Relaxed structures: GaAl4As5

One point defect at a time was put into GaAl4As5: As vacancy (site 2 of 5); Al interstitial; H interstitial. The perfect cell has 30 atoms. Its lattice was held, and the atoms relaxed.

GaAl4As5 (Cm), relaxed in PBE (VASP):
{"group": "Cm", "cell": {"a": 7.027, "b": 4.057, "c": 16.717, "beta": 98.05}, "sites": [["Al", "2a", 0.1001, 0.5, 0.8001], ["Al", "2a", 0.2, 0, 0.6004], ["Al", "2a", 0.4, 0, 0.1999], ["Al", "2a", 0.4999, 0.5, 0.9999], ["As", "2a", 0.0499, 0.5, 0.6501], ["As", "2a", 0.1502, 0, 0.4506], ["As", "2a", 0.2498, 0.5, 0.2494], ["As", "2a", 0.3499, 0, 0.0499], ["As", "2a", 0.4501, 0.5, 0.85], ["Ga", "2a", 0.3, 0.5, 0.3998]]}

A neutral As vacancy (site 2 of 5) in GaAl4As5 (Cm), 30-atom cell, spin-polarized, relaxed in PBE (VASP):
29
Lattice="6.0858 -3.5136 0 0 -7.0272 0 2.0286 -1.1712 -16.5524" pbc="T T T"
As 6.08 -8.195 -14.084
As 4.068 -4.68 -14.102
As 2.03 -1.183 -14.102
Al 2.035 -5.86 -13.258
Al 6.088 -5.851 -13.236
Al 4.053 -2.347 -13.236
As 2.037 -5.861 -10.744
As 6.082 -5.834 -10.727
As 4.036 -2.35 -10.727
Al 6.082 -10.504 -9.879
Al 4.075 -7.038 -9.889
Al 1.995 -3.529 -9.879
As 6.076 -10.483 -7.37
As 4.08 -7.04 -7.386
As 1.973 -3.535 -7.37
Ga 4.047 -4.679 -6.609
Ga 2.018 -1.165 -6.609
Ga 6.059 -8.183 -6.265
As 2.038 -8.202 -4.13
As 4.065 -4.691 -4.13
Al 4.233 -9.278 -3.438
Al 6.094 -6.054 -3.438
Al 1.877 -5.768 -3.412
As 4.096 -9.356 -0.917
As 6.093 -5.897 -0.917
As 2.017 -5.849 -0.899
Al 2.045 -3.514 -0.06
Al 0.008 -0.014 -0.06
Al 4.064 -7.031 -0.044

A neutral Al interstitial in GaAl4As5 (Cm), 30-atom cell, spin-polarized, relaxed in PBE (VASP):
31
Lattice="6.0858 -3.5136 0 0 -7.0272 0 2.0286 -1.1712 -16.5524" pbc="T T T"
Al 6.072 -8.266 -16.502
Al 8.102 -4.769 -16.506
Al 4.059 -4.746 -16.506
As 6.071 -8.266 -14.044
As 4.083 -4.745 -14.05
As 2.028 -1.277 -14.05
Al 2.034 -5.934 -13.388
Al 6.085 -5.932 -13.223
Al 4.057 -2.417 -13.223
As 2.024 -5.929 -10.905
As 6.076 -5.92 -10.745
As 4.042 -2.415 -10.745
Al 4.066 -7.108 -9.953
Al 2.012 -3.57 -9.941
Al 6.061 -3.584 -9.941
Al 2.041 -5.939 -8.297
As 4.103 -7.129 -7.432
As 2.032 -3.566 -7.413
As 6.067 -3.603 -7.413
Ga 4.059 -4.778 -6.451
Ga 2.045 -1.239 -6.451
Ga 6.101 -8.283 -6.439
As 6.107 -8.286 -3.969
As 4.044 -4.772 -3.976
As 2.032 -1.23 -3.976
Al 2.03 -5.932 -3.158
Al 6.087 -5.933 -3.205
Al 4.059 -2.419 -3.205
As 6.077 -5.935 -0.75
As 4.056 -2.409 -0.75
As 2.018 -5.925 -0.71

A neutral H interstitial in GaAl4As5 (Cm), 30-atom cell, relaxed in PBE (VASP):
31
Lattice="6.0858 -3.5136 0 0 -7.0272 0 2.0286 -1.1712 -16.5524" pbc="T T T"
Al 6.079 -8.202 -16.547
As 6.087 -8.239 -14.078
As 4.054 -4.755 -14.101
As 2.022 -1.217 -14.084
Al 2.022 -5.904 -13.263
Al 6.081 -5.902 -13.257
Al 4.051 -2.411 -13.32
As 4.052 -2.441 -10.854
As 2.021 -5.918 -10.776
As 6.078 -5.913 -10.772
Al 4.049 -7.143 -10.053
Al 2.031 -3.566 -9.982
Al 6.07 -3.564 -9.961
As 4.061 -7.535 -7.615
As 6.123 -10.532 -7.477
As 2.001 -3.502 -7.506
H 4.054 -5.956 -7.138
Ga 6.171 -8.258 -6.586
Ga 1.95 -1.242 -6.585
Ga 4.054 -4.34 -6.489
As 2.057 -8.203 -4.117
As 6.099 -8.196 -4.112
As 4.078 -4.669 -4.05
Al 4.077 -9.358 -3.263
Al 2.03 -5.859 -3.298
Al 6.116 -5.852 -3.292
As 2.02 -5.876 -0.831
As 6.079 -5.868 -0.823
As 4.044 -2.341 -0.802
Al 2.017 -3.538 -0.014
Al 6.072 -3.525 -0.007
